Relaxed structures: CoPtSi

In CoPtSi, a fraction x of the Co atoms was replaced by Ir. Every composition used one cell of 12 atoms with 4 of these sites, and the atoms and the lattice relaxed.

CoPtSi (P4/nmm), relaxed in SOGGA11 (VASP):
{"group": "P4/nmm", "origin": 2, "cell": {"a": 3.608, "c": 5.978}, "sites": [["Co", "2a", 0.25, 0.75, 0], ["Pt", "2c", 0.25, 0.25, 0.6313], ["Si", "2c", 0.25, 0.25, 0.2371]]}

Co3IrPt4Si4 (I-42m), relaxed in PBEsol (VASP):
{"group": "I-42m", "cell": {"a": 5.111, "c": 11.963}, "sites": [["Co", "2b", 0, 0, 0.5], ["Co", "4c", 0, 0.5, 0], ["Ir", "2a", 0, 0, 0], ["Pt", "8i", 0.2413, 0.2413, 0.3152], ["Si", "8i", 0.2413, 0.2413, 0.6193]]}

Co3IrPt4Si4 (I-42m), relaxed in SOGGA11 (VASP):
{"group": "I-42m", "cell": {"a": 5.188, "c": 12.033}, "sites": [["Co", "2b", 0, 0, 0.5], ["Co", "4c", 0, 0.5, 0], ["Ir", "2a", 0, 0, 0], ["Pt", "8i", 0.24, 0.24, 0.313], ["Si", "8i", 0.243, 0.243, 0.6191]]}

CoIrPt2Si2 (P-4m2), relaxed in r2SCAN (VASP):
{"group": "P-4m2", "cell": {"a": 3.689, "c": 6.055}, "sites": [["Co", "1b", 0.5, 0.5, 0], ["Ir", "1a", 0, 0, 0], ["Pt", "2g", 0, 0.5, 0.3779], ["Si", "2g", 0, 0.5, 0.7607]]}

CoIrPt2Si2 (P-4m2), relaxed in PBEsol (VASP):
{"group": "P-4m2", "cell": {"a": 3.656, "c": 6.08}, "sites": [["Co", "1b", 0.5, 0.5, 0], ["Ir", "1a", 0, 0, 0], ["Pt", "2g", 0, 0.5, 0.3756], ["Si", "2g", 0, 0.5, 0.7575]]}

CoIrPt2Si2 (P-4m2), relaxed in SOGGA11 (VASP):
{"group": "P-4m2", "cell": {"a": 3.714, "c": 6.085}, "sites": [["Co", "1b", 0.5, 0.5, 0], ["Ir", "1a", 0, 0, 0], ["Pt", "2g", 0, 0.5, 0.3806], ["Si", "2g", 0, 0.5, 0.7604]]}

CoIr3Pt4Si4 (I-42m), relaxed in PBEsol (VASP):
{"group": "I-42m", "cell": {"a": 5.312, "c": 12.045}, "sites": [["Co", "2b", 0, 0, 0.5], ["Ir", "2a", 0, 0, 0], ["Ir", "4c", 0, 0.5, 0], ["Pt", "8i", 0.2263, 0.2263, 0.6891], ["Si", "8i", 0.2445, 0.2445, 0.3799]]}

CoIr3Pt4Si4 (I-42m), relaxed in SOGGA11 (VASP):
{"group": "I-42m", "cell": {"a": 5.375, "c": 12.091}, "sites": [["Co", "2b", 0, 0, 0.5], ["Ir", "2a", 0, 0, 0], ["Ir", "4c", 0, 0.5, 0], ["Pt", "8i", 0.2268, 0.2268, 0.692], ["Si", "8i", 0.2462, 0.2462, 0.3816]]}

IrPtSi (P4/nmm), relaxed in r2SCAN (VASP):
{"group": "P4/nmm", "origin": 2, "cell": {"a": 3.863, "c": 6.028}, "sites": [["Ir", "2a", 0.25, 0.75, 0], ["Pt", "2c", 0.25, 0.25, 0.3901], ["Si", "2c", 0.25, 0.25, 0.7666]]}

IrPtSi (P4/nmm), relaxed in PBEsol (VASP):
{"group": "P4/nmm", "origin": 2, "cell": {"a": 3.818, "c": 6.043}, "sites": [["Ir", "2a", 0.25, 0.75, 0], ["Pt", "2c", 0.25, 0.25, 0.3832], ["Si", "2c", 0.25, 0.25, 0.7603]]}

IrPtSi (P4/nmm), relaxed in SOGGA11 (VASP):
{"group": "P4/nmm", "origin": 2, "cell": {"a": 3.867, "c": 6.057}, "sites": [["Ir", "2a", 0.25, 0.75, 0], ["Pt", "2c", 0.25, 0.25, 0.3923], ["Si", "2c", 0.25, 0.25, 0.7674]]}
